Relaxed structures: TlS

Films of TlS with (100) faces were cut to different thicknesses. Each has the bulk's composition, and bare surfaces. The in-plane lattice was held at the bulk's, and all atoms relaxed.

The (100) surface of TlS (I4/mcm), 3.8 Å film, relaxed in r2SCAN (VASP):
8
Lattice="7.8725 0 0 0 6.9031 0 0 0 15.7157" pbc="T T F"
S 1.506 0 6.69
S 6.366 3.452 6.69
Tl 0 1.726 7.858
Tl 3.936 1.726 7.858
Tl 0 5.177 7.858
Tl 3.936 5.177 7.858
S 6.366 0 9.025
S 1.506 3.452 9.025

The (100) surface of TlS (I4/mcm), 3.8 Å film, relaxed in PBEsol (GPAW):
8
Lattice="7.6948 0 0 0 6.7968 0 0 0 15.7157" pbc="T T F"
S 1.494 0 6.667
S 6.201 3.398 6.667
Tl 0 1.699 7.858
Tl 3.847 1.699 7.858
Tl 0 5.098 7.858
Tl 3.847 5.098 7.858
S 6.201 0 9.048
S 1.494 3.398 9.048

The (100) surface of TlS (I4/mcm), 7.7 Å film, relaxed in r2SCAN (VASP):
16
Lattice="7.8725 0 0 0 6.9031 0 0 0 19.559" pbc="T T F"
S 1.457 0 6.475
S 6.415 3.452 6.475
Tl 0 1.726 7.59
Tl 0 5.177 7.59
Tl 3.936 1.726 8.139
Tl 3.936 5.177 8.139
S 6.549 0 9.072
S 1.324 3.452 9.072
S 2.612 0 10.487
S 5.26 3.452 10.487
Tl 0 1.726 11.42
Tl 0 5.177 11.42
Tl 3.936 1.726 11.969
Tl 3.936 5.177 11.969
S 5.394 0 13.083
S 2.479 3.452 13.083

The (100) surface of TlS (I4/mcm), 7.7 Å film, relaxed in PBEsol (GPAW):
16
Lattice="7.6948 0 0 0 6.7968 0 0 0 19.559" pbc="T T F"
S 1.466 0 6.525
S 6.229 3.398 6.525
Tl 0 1.699 7.647
Tl 0 5.098 7.647
Tl 3.847 1.699 8.136
Tl 3.847 5.098 8.136
S 6.371 0 9.126
S 1.324 3.398 9.126
S 2.523 0 10.433
S 5.171 3.398 10.433
Tl 0 1.699 11.423
Tl 0 5.098 11.423
Tl 3.847 1.699 11.912
Tl 3.847 5.098 11.912
S 5.313 0 13.034
S 2.382 3.398 13.034

The (100) surface of TlS (I4/mcm), 11.5 Å film, relaxed in r2SCAN (VASP):
24
Lattice="7.8725 0 0 0 6.9031 0 0 0 23.4023" pbc="T T F"
S 1.413 0 6.517
S 6.459 3.452 6.517
Tl 0 1.726 7.715
Tl 0 5.177 7.715
Tl 3.936 1.726 7.904
Tl 3.936 5.177 7.904
S 6.481 0 9.108
S 1.391 3.452 9.108
S 2.606 0 10.331
S 5.266 3.452 10.331
Tl 0 1.726 11.701
Tl 3.936 1.726 11.701
Tl 0 5.177 11.701
Tl 3.936 5.177 11.701
S 5.266 0 13.071
S 2.606 3.452 13.071
S 1.391 0 14.294
S 6.481 3.452 14.294
Tl 3.936 1.726 15.499
Tl 3.936 5.177 15.499
Tl 0 1.726 15.687
Tl 0 5.177 15.687
S 6.459 0 16.885
S 1.413 3.452 16.885

The (100) surface of TlS (I4/mcm), 11.5 Å film, relaxed in PBEsol (GPAW):
24
Lattice="7.6948 0 0 0 6.7968 0 0 0 23.4023" pbc="T T F"
S 1.417 0 6.592
S 6.278 3.398 6.592
Tl 0 1.699 7.797
Tl 0 5.098 7.797
Tl 3.847 1.699 7.972
Tl 3.847 5.098 7.972
S 6.306 0 9.195
S 1.388 3.398 9.195
S 2.513 0 10.323
S 5.182 3.398 10.323
Tl 0 1.699 11.701
Tl 3.847 1.699 11.701
Tl 0 5.098 11.701
Tl 3.847 5.098 11.701
S 5.182 0 13.079
S 2.513 3.398 13.079
S 1.388 0 14.207
S 6.306 3.398 14.207
Tl 3.847 1.699 15.431
Tl 3.847 5.098 15.431
Tl 0 1.699 15.605
Tl 0 5.098 15.605
S 6.278 0 16.81
S 1.417 3.398 16.81
